Relaxed structures: Mo4SSe7

The amount of Nb in Mo4SSe7 was varied, by putting it in place of one Mo atom (site 4 of 4) in cells of 36 and 12 atoms. In each cell the atoms and the lattice relaxed.

Mo4SSe7 (P3m1), relaxed in rev-vdW-DF2 (CP2K):
{"group": "P3m1", "cell": {"a": 3.312, "c": 26.169}, "sites": [["Mo", "1a", 0, 0, 0.1216], ["Mo", "1a", 0, 0, 0.6267], ["Mo", "1b", "1/3", "2/3", 0.3744], ["Mo", "1b", "1/3", "2/3", 0.8797], ["S", "1a", 0, 0, 0.9379], ["Se", "1a", 0, 0, 0.3097], ["Se", "1a", 0, 0, 0.4391], ["Se", "1a", 0, 0, 0.8145], ["Se", "1b", "1/3", "2/3", 0.0569], ["Se", "1b", "1/3", "2/3", 0.1863], ["Se", "1b", "1/3", "2/3", 0.562], ["Se", "1b", "1/3", "2/3", 0.6913]]}

Nb substituting for Mo (site 4 of 4) in Mo4SSe7 (P3m1), 8.33% Nb, spin-polarized, relaxed in PBE+D3(BJ) (GPAW):
{"group": "P31m", "cell": {"a": 5.67, "c": 25.086}, "sites": [["Mo", "1a", 0, 0, 0.8797], ["Mo", "2b", "1/3", "2/3", 0.374], ["Mo", "2b", "1/3", "2/3", 0.8797], ["Mo", "3c", 0, 0.6667, 0.6258], ["Mo", "3c", 0, 0.6667, 0.1229], ["Nb", "1a", 0, 0, 0.374], ["S", "3c", 0, 0.6667, 0.9398], ["Se", "1a", 0, 0, 0.0562], ["Se", "1a", 0, 0, 0.1896], ["Se", "1a", 0, 0, 0.559], ["Se", "1a", 0, 0, 0.6925], ["Se", "2b", "1/3", "2/3", 0.0562], ["Se", "2b", "1/3", "2/3", 0.1896], ["Se", "2b", "1/3", "2/3", 0.559], ["Se", "2b", "1/3", "2/3", 0.6925], ["Se", "3c", 0, 0.6611, 0.4413], ["Se", "3c", 0, 0.6613, 0.3068], ["Se", "3c", 0, 0.6667, 0.8124]]}

Nb substituting for Mo (site 4 of 4) in Mo4SSe7 (P3m1), 25% Nb, relaxed in PBE+D3(BJ) (GPAW):
12
Lattice="1.6462 2.8514 0 -3.2925 0 0 0 0 25.1359" pbc="T T T"
Se -1.646 0.95 1.398
Mo 0 0 3.065
Se -1.646 0.95 4.732
Se 0 0 7.679
Nb -1.646 0.95 9.406
Se 0 0 11.136
Se -1.646 0.95 14.086
Mo 0 0 15.756
Se -1.646 0.95 17.422
Se 0 0 20.423
Mo -1.646 0.95 22.105
S 0 0 23.609

Nb substituting for Mo (site 4 of 4) in Mo4SSe7 (P3m1), 25% Nb, relaxed in rev-vdW-DF2 (CP2K):
12
Lattice="1.673 2.8977 0 -3.3459 0 0 0 0 26.042" pbc="T T T"
Se -1.673 0.966 1.474
Mo 0 0 3.155
Se -1.673 0.966 4.834
Se 0 0 8
Nb -1.673 0.966 9.739
Se 0 0 11.481
Se -1.673 0.966 14.651
Mo 0 0 16.333
Se -1.673 0.966 18.013
Se 0 0 21.223
Mo -1.673 0.966 22.918
S 0 0 24.43
